Relaxed structures: HfZrTiPd2Ni2As4

One point defect at a time was put into HfZrTiPd2Ni2As4: As vacancy (7-fold site); Hf vacancy. The perfect cell has 44 atoms. Its lattice was held, and the atoms relaxed.

HfZrTiPd2Ni2As4 (Pm), relaxed in r2SCAN:
{"group": "Pm", "cell": {"a": 6.446, "b": 3.822, "c": 7.368, "beta": 90.63}, "sites": [["As", "1a", 0.2212, 0, 0.3398], ["As", "1a", 0.7019, 0, 0.6024], ["As", "1b", 0.2226, 0.5, 0.7936], ["As", "1b", 0.7112, 0.5, 0.0494], ["Hf", "1a", 0.0012, 0, 0.0004], ["Ni", "1a", 0.0808, 0, 0.6406], ["Ni", "1b", 0.8398, 0.5, 0.7504], ["Pd", "1a", 0.6166, 0, 0.2575], ["Pd", "1b", 0.3174, 0.5, 0.1211], ["Ti", "1b", 0.4372, 0.5, 0.5139], ["Zr", "1b", 0.9267, 0.5, 0.3878]]}

HfZrTiPd2Ni2As4 (Pm), relaxed in PBEsol:
{"group": "Pm", "cell": {"a": 6.372, "b": 3.798, "c": 7.328, "beta": 90.67}, "sites": [["As", "1a", 0.2216, 0, 0.3396], ["As", "1a", 0.702, 0, 0.602], ["As", "1b", 0.2263, 0.5, 0.7956], ["As", "1b", 0.7066, 0.5, 0.0481], ["Hf", "1a", 0.0001, 0, 0.0019], ["Ni", "1a", 0.0844, 0, 0.6404], ["Ni", "1b", 0.8398, 0.5, 0.7504], ["Pd", "1a", 0.6151, 0, 0.256], ["Pd", "1b", 0.3169, 0.5, 0.1235], ["Ti", "1b", 0.4373, 0.5, 0.513], ["Zr", "1b", 0.9265, 0.5, 0.3864]]}

A neutral As vacancy (7-fold site) in HfZrTiPd2Ni2As4 (Pm), 44-atom cell, relaxed in r2SCAN:
43
Lattice="-6.3655 0 -7.3678 6.5272 0 -7.3682 -6.4464 -7.6434 0.0002" pbc="T T T"
As -1.729 -2.01 -14.344
Pd -4.364 -5.733 -13.803
Pd -2.211 -4.096 -12.988
As -4.883 -3.82 -12.232
As 1.563 -0.001 -12.233
Zr -6.797 -5.733 -11.857
Zr -0.346 -1.939 -11.868
Ti -3.501 -5.733 -10.988
Ti -3.503 -1.969 -10.96
As -1.791 -3.829 -10.322
As -1.823 -0.014 -10.271
Ni -5.826 -3.808 -10.016
Ni 0.642 -3.831 -9.994
Ni 0.621 -0.014 -10.016
Ni -7.37 -5.733 -9.207
Ni -0.937 -5.733 -9.204
Ni -0.933 -1.917 -9.186
As -4.959 -5.733 -8.903
As -4.915 -1.91 -8.887
As 1.532 -1.912 -8.887
Hf -6.347 -7.621 -7.367
Hf -6.347 -3.844 -7.367
Hf 0.044 -3.799 -7.367
Hf 6.491 -0.023 -7.367
As -1.805 -5.733 -6.984
As -1.809 -1.812 -6.976
Pd -4.361 -5.733 -6.488
Pd -4.341 -1.878 -6.476
Pd 2.106 -1.943 -6.476
Pd -8.738 -7.369 -5.62
Pd -2.411 -3.776 -5.468
Pd 4.036 -0.046 -5.468
As -4.938 -3.814 -4.845
As 1.508 -0.008 -4.845
Zr -6.837 -5.733 -4.494
Zr -0.427 -1.883 -4.5
Ti -3.584 -1.853 -3.592
Ti -3.575 -5.733 -3.537
As -8.318 -7.636 -2.954
As -1.904 -3.808 -2.903
Ni -5.886 -7.634 -2.625
Ni -1.013 -1.905 -1.818
As -4.977 -5.733 -1.481

A neutral As vacancy (7-fold site) in HfZrTiPd2Ni2As4 (Pm), 44-atom cell, relaxed in PBEsol:
43
Lattice="-6.2893 0 -7.3243 6.4551 0 -7.3298 -6.3722 -7.5952 0.0028" pbc="T T T"
As -1.73 -1.987 -14.277
Pd -4.297 -5.696 -13.71
Pd -2.217 -4.021 -12.886
As -4.817 -3.798 -12.168
As 1.555 0 -12.171
Zr -6.711 -5.696 -11.8
Zr -0.335 -1.926 -11.815
Ti -3.461 -5.696 -10.925
Ti -3.454 -1.954 -10.909
As -1.765 -3.808 -10.259
As -1.795 -0.013 -10.22
Ni -5.728 -3.783 -9.961
Ni 0.644 -0.014 -9.964
Ni 0.666 -3.809 -9.943
Ni -7.285 -5.696 -9.153
Ni -0.917 -5.696 -9.151
Ni -0.92 -1.904 -9.142
As -4.88 -5.696 -8.84
As -4.836 -1.899 -8.825
As 1.536 -1.899 -8.827
Hf -6.294 -7.564 -7.313
Hf -6.294 -3.828 -7.313
Hf 0.047 -3.777 -7.316
Hf 6.419 -0.02 -7.319
As -1.806 -5.696 -6.955
As -1.813 -1.811 -6.95
Pd -4.302 -5.696 -6.435
Pd -4.293 -1.873 -6.424
Pd 2.079 -1.924 -6.427
Pd -8.673 -7.371 -5.556
Pd 3.982 -0.04 -5.45
Pd -2.39 -3.758 -5.447
As -4.882 -3.794 -4.824
As 1.491 -0.004 -4.827
Zr -6.766 -5.696 -4.479
Zr -0.418 -1.872 -4.488
Ti -3.537 -1.844 -3.582
Ti -3.531 -5.696 -3.531
As -8.22 -7.585 -2.929
As -1.878 -3.785 -2.893
Ni -5.789 -7.584 -2.613
Ni -1.003 -1.893 -1.815
As -4.885 -5.696 -1.457

A neutral Hf vacancy in HfZrTiPd2Ni2As4 (Pm), 44-atom cell, relaxed in r2SCAN:
43
Lattice="-6.3655 0 -7.3678 6.5272 0 -7.3682 -6.4464 -7.6434 0.0002" pbc="T T T"
As -1.688 -1.845 -14.371
Pd -4.253 -5.71 -13.827
Pd -2.301 -3.809 -12.844
As -4.863 -3.837 -12.237
As 1.588 0 -12.241
Zr -6.771 -5.769 -11.928
Zr -0.325 -1.874 -11.928
Ti -3.499 -5.773 -10.932
Ti -3.534 -1.908 -10.904
As -1.804 -3.813 -10.318
As -1.794 0 -10.309
Ni -5.783 -3.82 -10.026
Ni 0.664 -3.823 -10.026
Ni 0.678 0 -9.998
Ni -7.383 -5.734 -9.226
Ni -0.958 -5.677 -9.214
Ni -0.936 -1.909 -9.226
As -4.936 -5.718 -8.871
As -5.019 -1.872 -8.857
As 1.51 -1.926 -8.871
Hf 0.064 -3.851 -7.369
Hf -6.382 -3.792 -7.369
Hf 0.076 0 -7.368
As -1.769 -5.798 -7.003
As -8.277 -5.728 -7.032
As -1.83 -1.915 -7.032
Pd -4.336 -5.728 -6.459
Pd -4.334 -1.933 -6.459
Pd 2.111 -1.915 -6.459
Pd -2.382 -3.835 -5.476
Pd 4.052 0 -5.478
Pd -2.357 0 -5.448
As -4.944 -3.807 -4.869
As 1.488 0 -4.863
Zr -6.86 -5.714 -4.53
Zr -0.414 -1.93 -4.53
Ti -3.58 -1.871 -3.563
Ti -3.615 -5.735 -3.536
As -1.885 -3.831 -2.95
As -1.836 0 -2.88
Ni 0.588 0 -2.675
Ni -1.039 -1.966 -1.846
As -5.099 -5.771 -1.489

A neutral Hf vacancy in HfZrTiPd2Ni2As4 (Pm), 44-atom cell, relaxed in PBEsol:
43
Lattice="-6.2893 0 -7.3243 6.4551 0 -7.3298 -6.3722 -7.5952 0.0028" pbc="T T T"
As -1.67 -1.822 -14.298
Pd -4.209 -5.677 -13.734
Pd -2.283 -3.781 -12.783
As -4.8 -3.806 -12.168
As 1.561 0 -12.195
Zr -6.691 -5.725 -11.851
Zr -0.319 -1.87 -11.853
Ti -3.457 -5.734 -10.884
Ti -3.489 -1.894 -10.853
As -1.78 -3.791 -10.263
As -1.768 0 -10.247
Ni -5.691 -3.795 -9.965
Ni 0.681 -3.801 -9.968
Ni 0.697 0 -9.948
Ni -7.291 -5.696 -9.167
Ni -0.944 -5.646 -9.162
Ni -0.919 -1.899 -9.169
As -4.846 -5.683 -8.809
As -4.937 -1.858 -8.788
As 1.526 -1.912 -8.812
Hf -6.308 -3.777 -7.314
Hf 0.064 -3.818 -7.317
Hf 0.074 0 -7.321
As -1.752 -5.773 -6.971
As -8.206 -5.691 -6.994
As -1.834 -1.904 -6.997
Pd -4.281 -5.697 -6.408
Pd -4.292 -1.919 -6.407
Pd 2.091 -1.899 -6.411
Pd -2.366 -3.814 -5.456
Pd -2.347 0 -5.432
Pd 3.996 0 -5.449
As -4.883 -3.789 -4.841
As 1.472 0 -4.84
Zr -6.784 -5.679 -4.511
Zr -0.412 -1.917 -4.513
Ti -3.539 -1.861 -3.556
Ti -3.572 -5.702 -3.526
As -1.863 -3.804 -2.936
As -1.818 0 -2.872
Ni 0.596 0 -2.663
Ni -1.027 -1.95 -1.835
As -5.02 -5.737 -1.461
